Relaxed structures: BaIn4

Films of BaIn4 with (100) faces were cut to different thicknesses. Each has the bulk's composition, and bare surfaces. The in-plane lattice was held at the bulk's, and all atoms relaxed.

BaIn4 (I4/mmm), relaxed in PBEsol (Quantum ESPRESSO):
{"group": "I4/mmm", "cell": {"a": 4.945, "c": 12.008}, "sites": [["Ba", "2a", 0, 0, 0], ["In", "4d", 0, 0.5, 0.25], ["In", "4e", 0, 0, 0.3833]]}

The (100) surface of BaIn4 (I4/mmm), 4.9 Å film, relaxed in PBEsol (Quantum ESPRESSO):
10
Lattice="4.9455 0 0 0 12.0069 0 0 0 15.4687" pbc="T T F"
In 0 3.14 6.316
In 0 8.867 6.316
In 2.473 1.515 6.51
In 2.473 10.492 6.51
Ba 2.473 6.003 6.694
Ba 0 0 8.775
In 0 4.488 8.959
In 0 7.519 8.959
In 2.473 2.863 9.152
In 2.473 9.144 9.152

The (100) surface of BaIn4 (I4/mmm), 7.4 Å film, relaxed in PBEsol (Quantum ESPRESSO):
15
Lattice="4.9455 0 0 0 12.0069 0 0 0 17.9373" pbc="T T F"
In 2.473 1.466 6.334
In 0 3.093 6.276
In 0 8.914 6.276
In 2.473 10.541 6.334
Ba 2.473 6.003 6.595
Ba 0 0 8.969
In 2.473 2.818 8.969
In 0 4.506 8.969
In 0 7.5 8.969
In 2.473 9.189 8.969
Ba 2.473 6.003 11.342
In 2.473 1.466 11.604
In 2.473 10.541 11.604
In 0 3.093 11.662
In 0 8.914 11.662

The (100) surface of BaIn4 (I4/mmm), 9.9 Å film, relaxed in PBEsol (Quantum ESPRESSO):
20
Lattice="4.9455 0 0 0 12.0069 0 0 0 20.406" pbc="T T F"
In 2.473 1.461 6.332
In 0 3.088 6.264
In 0 8.919 6.264
In 2.473 10.546 6.332
Ba 2.473 6.003 6.566
In 2.473 2.893 8.911
In 0 4.55 8.901
In 0 7.457 8.901
In 2.473 9.114 8.911
Ba 0 0 8.963
Ba 2.473 6.003 11.443
In 2.473 1.453 11.505
In 0 3.11 11.495
In 0 8.897 11.495
In 2.473 10.554 11.505
Ba 0 0 13.839
In 2.473 2.915 14.142
In 0 4.543 14.074
In 0 7.464 14.074
In 2.473 9.092 14.142
